Relaxed structures: SnSi7

Biaxial strain was applied to SnSi7 in the (0001) plane. Positive strain is tensile. The atoms and the rest of the lattice relaxed, so that the only stress is the imposed one.

SnSi7 (P3m1), relaxed in MS-B86bl (VASP):
{"group": "P3m1", "cell": {"a": 3.937, "c": 13.081}, "sites": [["Si", "1a", 0, 0, 0.2671], ["Si", "1a", 0, 0, 0.7862], ["Si", "1a", 0, 0, 0.9684], ["Si", "1c", "2/3", "1/3", 0.0272], ["Si", "1c", "2/3", "1/3", 0.2095], ["Si", "1c", "2/3", "1/3", 0.5474], ["Si", "1c", "2/3", "1/3", 0.7278], ["Sn", "1a", 0, 0, 0.4664]]}

SnSi7 (P3m1), +1.2% biaxial strain in the (0001) plane, relaxed in r2SCAN (our DFT code):
{"group": "P3m1", "cell": {"a": 3.972, "c": 13.001}, "sites": [["Si", "1a", 0, 0, 0.2673], ["Si", "1a", 0, 0, 0.7856], ["Si", "1a", 0, 0, 0.9687], ["Si", "1c", "2/3", "1/3", 0.0269], ["Si", "1c", "2/3", "1/3", 0.2101], ["Si", "1c", "2/3", "1/3", 0.5464], ["Si", "1c", "2/3", "1/3", 0.7276], ["Sn", "1a", 0, 0, 0.4674]]}

SnSi7 (P3m1), +1.2% biaxial strain in the (0001) plane, relaxed in PBEsol (our DFT code):
{"group": "P3m1", "cell": {"a": 3.96, "c": 12.947}, "sites": [["Si", "1a", 0, 0, 0.2662], ["Si", "1a", 0, 0, 0.786], ["Si", "1a", 0, 0, 0.9693], ["Si", "1c", "2/3", "1/3", 0.0264], ["Si", "1c", "2/3", "1/3", 0.2098], ["Si", "1c", "2/3", "1/3", 0.5472], ["Si", "1c", "2/3", "1/3", 0.7288], ["Sn", "1a", 0, 0, 0.4664]]}

SnSi7 (P3m1), +1.2% biaxial strain in the (0001) plane, relaxed in LDA (VASP):
{"group": "P3m1", "cell": {"a": 3.945, "c": 12.909}, "sites": [["Si", "1a", 0, 0, 0.2658], ["Si", "1a", 0, 0, 0.7862], ["Si", "1a", 0, 0, 0.9693], ["Si", "1c", "2/3", "1/3", 0.0263], ["Si", "1c", "2/3", "1/3", 0.2096], ["Si", "1c", "2/3", "1/3", 0.5477], ["Si", "1c", "2/3", "1/3", 0.729], ["Sn", "1a", 0, 0, 0.4661]]}

SnSi7 (P3m1), +1.2% biaxial strain in the (0001) plane, relaxed in MS-B86bl (VASP):
{"group": "P3m1", "cell": {"a": 3.984, "c": 13.034}, "sites": [["Si", "1a", 0, 0, 0.267], ["Si", "1a", 0, 0, 0.7856], ["Si", "1a", 0, 0, 0.9687], ["Si", "1c", "2/3", "1/3", 0.0269], ["Si", "1c", "2/3", "1/3", 0.2101], ["Si", "1c", "2/3", "1/3", 0.5465], ["Si", "1c", "2/3", "1/3", 0.7279], ["Sn", "1a", 0, 0, 0.4674]]}

SnSi7 (P3m1), +2.4% biaxial strain in the (0001) plane, relaxed in r2SCAN (our DFT code):
{"group": "P3m1", "cell": {"a": 4.02, "c": 12.958}, "sites": [["Si", "1a", 0, 0, 0.2672], ["Si", "1a", 0, 0, 0.7851], ["Si", "1a", 0, 0, 0.9689], ["Si", "1c", "2/3", "1/3", 0.0266], ["Si", "1c", "2/3", "1/3", 0.2107], ["Si", "1c", "2/3", "1/3", 0.5455], ["Si", "1c", "2/3", "1/3", 0.7277], ["Sn", "1a", 0, 0, 0.4683]]}

SnSi7 (P3m1), +2.4% biaxial strain in the (0001) plane, relaxed in PBEsol (our DFT code):
{"group": "P3m1", "cell": {"a": 4.007, "c": 12.896}, "sites": [["Si", "1a", 0, 0, 0.266], ["Si", "1a", 0, 0, 0.7854], ["Si", "1a", 0, 0, 0.9696], ["Si", "1c", "2/3", "1/3", 0.026], ["Si", "1c", "2/3", "1/3", 0.2104], ["Si", "1c", "2/3", "1/3", 0.5462], ["Si", "1c", "2/3", "1/3", 0.7289], ["Sn", "1a", 0, 0, 0.4674]]}

SnSi7 (P3m1), +2.4% biaxial strain in the (0001) plane, relaxed in LDA (VASP):
{"group": "P3m1", "cell": {"a": 3.992, "c": 12.857}, "sites": [["Si", "1a", 0, 0, 0.2656], ["Si", "1a", 0, 0, 0.7856], ["Si", "1a", 0, 0, 0.9697], ["Si", "1c", "2/3", "1/3", 0.026], ["Si", "1c", "2/3", "1/3", 0.2102], ["Si", "1c", "2/3", "1/3", 0.5467], ["Si", "1c", "2/3", "1/3", 0.7291], ["Sn", "1a", 0, 0, 0.4671]]}

SnSi7 (P3m1), +2.4% biaxial strain in the (0001) plane, relaxed in MS-B86bl (VASP):
{"group": "P3m1", "cell": {"a": 4.032, "c": 12.988}, "sites": [["Si", "1a", 0, 0, 0.2669], ["Si", "1a", 0, 0, 0.7851], ["Si", "1a", 0, 0, 0.969], ["Si", "1c", "2/3", "1/3", 0.0266], ["Si", "1c", "2/3", "1/3", 0.2106], ["Si", "1c", "2/3", "1/3", 0.5456], ["Si", "1c", "2/3", "1/3", 0.7279], ["Sn", "1a", 0, 0, 0.4683]]}

SnSi7 (P3m1), +3.6% biaxial strain in the (0001) plane, relaxed in r2SCAN (our DFT code):
{"group": "P3m1", "cell": {"a": 4.067, "c": 12.919}, "sites": [["Si", "1a", 0, 0, 0.267], ["Si", "1a", 0, 0, 0.7847], ["Si", "1a", 0, 0, 0.9693], ["Si", "1c", "2/3", "1/3", 0.0263], ["Si", "1c", "2/3", "1/3", 0.2111], ["Si", "1c", "2/3", "1/3", 0.5447], ["Si", "1c", "2/3", "1/3", 0.7278], ["Sn", "1a", 0, 0, 0.4691]]}

SnSi7 (P3m1), +3.6% biaxial strain in the (0001) plane, relaxed in PBEsol (our DFT code):
{"group": "P3m1", "cell": {"a": 4.054, "c": 12.85}, "sites": [["Si", "1a", 0, 0, 0.2659], ["Si", "1a", 0, 0, 0.7849], ["Si", "1a", 0, 0, 0.9699], ["Si", "1c", "2/3", "1/3", 0.0257], ["Si", "1c", "2/3", "1/3", 0.2109], ["Si", "1c", "2/3", "1/3", 0.5453], ["Si", "1c", "2/3", "1/3", 0.7289], ["Sn", "1a", 0, 0, 0.4683]]}

SnSi7 (P3m1), +3.6% biaxial strain in the (0001) plane, relaxed in LDA (VASP):
{"group": "P3m1", "cell": {"a": 4.038, "c": 12.81}, "sites": [["Si", "1a", 0, 0, 0.2655], ["Si", "1a", 0, 0, 0.785], ["Si", "1a", 0, 0, 0.97], ["Si", "1c", "2/3", "1/3", 0.0257], ["Si", "1c", "2/3", "1/3", 0.2108], ["Si", "1c", "2/3", "1/3", 0.5457], ["Si", "1c", "2/3", "1/3", 0.7292], ["Sn", "1a", 0, 0, 0.4681]]}

SnSi7 (P3m1), +3.6% biaxial strain in the (0001) plane, relaxed in MS-B86bl (VASP):
{"group": "P3m1", "cell": {"a": 4.079, "c": 12.946}, "sites": [["Si", "1a", 0, 0, 0.2667], ["Si", "1a", 0, 0, 0.7847], ["Si", "1a", 0, 0, 0.9693], ["Si", "1c", "2/3", "1/3", 0.0263], ["Si", "1c", "2/3", "1/3", 0.211], ["Si", "1c", "2/3", "1/3", 0.5448], ["Si", "1c", "2/3", "1/3", 0.728], ["Sn", "1a", 0, 0, 0.4692]]}

SnSi7 (P3m1), +3.6% biaxial strain in the (0001) plane, other dimensions held, relaxed in r2SCAN (our DFT code):
{"group": "P3m1", "cell": {"a": 4.067, "c": 13.047}, "sites": [["Si", "1a", 0, 0, 0.2673], ["Si", "1a", 0, 0, 0.785], ["Si", "1a", 0, 0, 0.9689], ["Si", "1c", "2/3", "1/3", 0.0266], ["Si", "1c", "2/3", "1/3", 0.2107], ["Si", "1c", "2/3", "1/3", 0.5451], ["Si", "1c", "2/3", "1/3", 0.7275], ["Sn", "1a", 0, 0, 0.469]]}

SnSi7 (P3m1), +3.6% biaxial strain in the (0001) plane, other dimensions held, relaxed in PBEsol (our DFT code):
{"group": "P3m1", "cell": {"a": 4.054, "c": 13.002}, "sites": [["Si", "1a", 0, 0, 0.2664], ["Si", "1a", 0, 0, 0.7852], ["Si", "1a", 0, 0, 0.9694], ["Si", "1c", "2/3", "1/3", 0.0261], ["Si", "1c", "2/3", "1/3", 0.2105], ["Si", "1c", "2/3", "1/3", 0.5457], ["Si", "1c", "2/3", "1/3", 0.7285], ["Sn", "1a", 0, 0, 0.4682]]}

SnSi7 (P3m1), +3.6% biaxial strain in the (0001) plane, other dimensions held, relaxed in LDA (VASP):
{"group": "P3m1", "cell": {"a": 4.038, "c": 12.964}, "sites": [["Si", "1a", 0, 0, 0.2661], ["Si", "1a", 0, 0, 0.7854], ["Si", "1a", 0, 0, 0.9694], ["Si", "1c", "2/3", "1/3", 0.0261], ["Si", "1c", "2/3", "1/3", 0.2103], ["Si", "1c", "2/3", "1/3", 0.5461], ["Si", "1c", "2/3", "1/3", 0.7286], ["Sn", "1a", 0, 0, 0.468]]}

SnSi7 (P3m1), +3.6% biaxial strain in the (0001) plane, other dimensions held, relaxed in MS-B86bl (VASP):
{"group": "P3m1", "cell": {"a": 4.079, "c": 13.08}, "sites": [["Si", "1a", 0, 0, 0.2669], ["Si", "1a", 0, 0, 0.7851], ["Si", "1a", 0, 0, 0.969], ["Si", "1c", "2/3", "1/3", 0.0266], ["Si", "1c", "2/3", "1/3", 0.2106], ["Si", "1c", "2/3", "1/3", 0.5452], ["Si", "1c", "2/3", "1/3", 0.7277], ["Sn", "1a", 0, 0, 0.4688]]}
